Relaxed structures: C8H5ClN4

In C8H5ClN4, every N atom was replaced by P, As or Sb. Each began in the structure of C8H5ClN4, and the atoms and the lattice relaxed within its symmetry.

C8H5ClN4 (P-1), relaxed in r2SCAN+D4:
{"group": "P-1", "cell": {"a": 3.709, "b": 9.913, "c": 11.294, "alpha": 101.62, "beta": 94.58, "gamma": 97.35}, "sites": [["C", "2i", 0.1786, 0.5949, 0.2505], ["C", "2i", 0.2424, 0.1213, 0.3722], ["C", "2i", 0.314, 0.201, 0.2017], ["C", "2i", 0.3237, 0.6892, 0.1852], ["C", "2i", 0.3941, 0.6636, 0.6249], ["C", "2i", 0.4556, 0.7362, 0.4268], ["C", "2i", 0.4637, 0.1899, 0.7482], ["C", "2i", 0.4646, 0.2402, 0.4403], ["Cl", "2i", 0.2048, 0.1785, 0.0466], ["H", "2i", 0.0044, 0.4985, 0.2063], ["H", "2i", 0.1214, 0.0406, 0.4149], ["H", "2i", 0.216, 0.5686, 0.5801], ["H", "2i", 0.2733, 0.6702, 0.0872], ["H", "2i", 0.342, 0.1096, 0.7917], ["N", "2i", 0.164, 0.1011, 0.2519], ["N", "2i", 0.2419, 0.6177, 0.3712], ["N", "2i", 0.395, 0.1655, 0.6275], ["N", "2i", 0.4664, 0.6832, 0.7452]]}

C8H5ClP4 (P-1), relaxed in rVV10:
{"group": "P-1", "cell": {"a": 4.087, "b": 11.563, "c": 12.293, "alpha": 117.93, "beta": 91.58, "gamma": 98.62}, "sites": [["C", "2i", 0.2266, 0.3807, 0.8176], ["C", "2i", 0.2895, 0.7429, 0.6126], ["C", "2i", 0.3681, 0.991, 0.8099], ["C", "2i", 0.3761, 0.0761, 0.4099], ["C", "2i", 0.3791, 0.513, 0.8627], ["C", "2i", 0.4434, 0.4376, 0.2067], ["C", "2i", 0.4666, 0.3101, 0.5874], ["C", "2i", 0.4808, 0.7882, 0.5416], ["Cl", "2i", 0.3015, 0.1077, 0.9602], ["H", "2i", 0.0863, 0.3538, 0.8794], ["H", "2i", 0.1836, 0.6367, 0.5695], ["H", "2i", 0.2259, 0.0476, 0.4687], ["H", "2i", 0.3404, 0.3313, 0.1616], ["H", "2i", 0.3549, 0.5842, 0.9586], ["P", "2i", 0.1819, 0.8261, 0.7621], ["P", "2i", 0.2221, 0.2467, 0.6707], ["P", "2i", 0.3534, 0.5212, 0.3587], ["P", "2i", 0.3848, 0.9394, 0.2662]]}

C8H5ClP4 (P-1), relaxed in r2SCAN+D4:
{"group": "P-1", "cell": {"a": 4.18, "b": 11.26, "c": 12.08, "alpha": 116.25, "beta": 92.35, "gamma": 97.88}, "sites": [["C", "2i", 0.2308, 0.3764, 0.8149], ["C", "2i", 0.2778, 0.7467, 0.6105], ["C", "2i", 0.3633, 0.9938, 0.8056], ["C", "2i", 0.375, 0.5092, 0.8574], ["C", "2i", 0.379, 0.0735, 0.412], ["C", "2i", 0.4486, 0.4409, 0.2124], ["C", "2i", 0.473, 0.3067, 0.5871], ["C", "2i", 0.4734, 0.7916, 0.5402], ["Cl", "2i", 0.3013, 0.1101, 0.9542], ["H", "2i", 0.0918, 0.3492, 0.8767], ["H", "2i", 0.1683, 0.641, 0.5676], ["H", "2i", 0.2234, 0.046, 0.4699], ["H", "2i", 0.3446, 0.5805, 0.9514], ["H", "2i", 0.3521, 0.3342, 0.1693], ["P", "2i", 0.1724, 0.8298, 0.7583], ["P", "2i", 0.2351, 0.2428, 0.671], ["P", "2i", 0.3542, 0.5246, 0.3617], ["P", "2i", 0.389, 0.9375, 0.2707]]}

C8H5ClAs4 (P-1), relaxed in rVV10:
{"group": "P-1", "cell": {"a": 4.152, "b": 11.934, "c": 12.63, "alpha": 115.39, "beta": 99.37, "gamma": 97.72}, "sites": [["As", "2i", 0.0122, 0.8419, 0.3585], ["As", "2i", 0.125, 0.6742, 0.7394], ["As", "2i", 0.4012, 0.0547, 0.2335], ["As", "2i", 0.4672, 0.4237, 0.6677], ["C", "2i", 0.025, 0.3293, 0.4103], ["C", "2i", 0.0639, 0.7556, 0.5433], ["C", "2i", 0.1151, 0.2744, 0.5819], ["C", "2i", 0.2485, 0.2375, 0.8007], ["C", "2i", 0.3168, 0.8688, 0.6109], ["C", "2i", 0.4027, 0.5641, 0.1778], ["C", "2i", 0.4634, 0.8251, 0.8187], ["C", "2i", 0.4852, 0.3528, 0.8659], ["Cl", "2i", 0.3247, 0.1415, 0.0352], ["H", "2i", 0.1948, 0.1818, 0.8479], ["H", "2i", 0.2059, 0.4789, 0.1165], ["H", "2i", 0.2263, 0.4141, 0.468], ["H", "2i", 0.371, 0.9286, 0.5675], ["H", "2i", 0.4018, 0.6207, 0.0394]]}

C8H5ClAs4 (P-1), relaxed in r2SCAN+D4:
{"group": "P-1", "cell": {"a": 4.126, "b": 12.105, "c": 12.534, "alpha": 113.8, "beta": 98.33, "gamma": 98.81}, "sites": [["As", "2i", 0.0231, 0.8411, 0.3591], ["As", "2i", 0.1227, 0.6768, 0.7404], ["As", "2i", 0.4191, 0.0576, 0.2369], ["As", "2i", 0.4525, 0.4162, 0.6605], ["C", "2i", 0.0224, 0.3258, 0.4069], ["C", "2i", 0.0638, 0.7584, 0.5455], ["C", "2i", 0.1097, 0.2711, 0.579], ["C", "2i", 0.2247, 0.2346, 0.7967], ["C", "2i", 0.31, 0.8696, 0.611], ["C", "2i", 0.4237, 0.5728, 0.1875], ["C", "2i", 0.4472, 0.825, 0.8171], ["C", "2i", 0.4606, 0.3466, 0.8588], ["Cl", "2i", 0.3468, 0.142, 0.0386], ["H", "2i", 0.1659, 0.1804, 0.8451], ["H", "2i", 0.2164, 0.4097, 0.4633], ["H", "2i", 0.2282, 0.4903, 0.1288], ["H", "2i", 0.3624, 0.929, 0.5668], ["H", "2i", 0.4304, 0.6279, 0.0475]]}
